Crystal record: NiSnTa2O8 (C2/m)

This crystal was modelled from NiSnV2O8 (C2/m; itself made from CrVO4 by substitution) by replacing V by Ta.

Method
The geometry is from PBE (VASP, 520 eV cutoff) under symmetry constraints. Values from the machine-learned potential PET-OMat-S follow a separate relaxation.

Computing times, on virtual CPUs of a shared server
Method | k-points | One run
PBE (VASP) | 6×6×5 | 3.9 min on 6 CPUs
PET-OMat-S | n/a | under 1 s on 1 CPU
One run is the wall time to compute the 12-atom cell from scratch, at fixed geometry with those k-points, plus any analysis of its bands, orbitals and charges, which differs between methods.

The spins were started parallel, and another order may lie lower.

Structure
data_NiSnTa2O8
_symmetry_space_group_name_H-M 'C2/m'
_symmetry_Int_Tables_number 12
_cell_length_a 8.888
_cell_length_b 5.938
_cell_length_c 6.432
_cell_angle_alpha 90
_cell_angle_beta 91.71
_cell_angle_gamma 90
loop_
_atom_site_label
_atom_site_fract_x
_atom_site_fract_y
_atom_site_fract_z
O1 0.4768 0.2653 0.2557
O2 0.2304 0 0.4757
O3 0.2245 0 0.0244
Ta1 0.3511 0 0.2477
Ni1 0 0 0
Sn1 0 0 0.5

Ta has 4 O at 1.80 to 1.93 Å; Ni has 6 O at 2.00 to 2.17 Å; Sn has 6 O at 2.06 to 2.11 Å.

Properties
Property | PBE | PET-OMat-S
Band gap (eV) | 1.31 | n/a
Formation energy (eV/atom) | −2.043 | n/a
Spin moment per atom (μB) | 0.17 | n/a
Volume per atom (Å³) | 14.14 | 14.18
Bulk modulus (GPa) | n/a | 73

In PBE the valence edge is mainly Ni d; the conduction edge is mainly Ni d. Local-orbital LDA in the program SIESTA disagrees on the volume per atom, giving 12.91 Å³.

Stability
At 0 K, PET-OMat-S finds no imaginary vibration in a supercell of 48 atoms.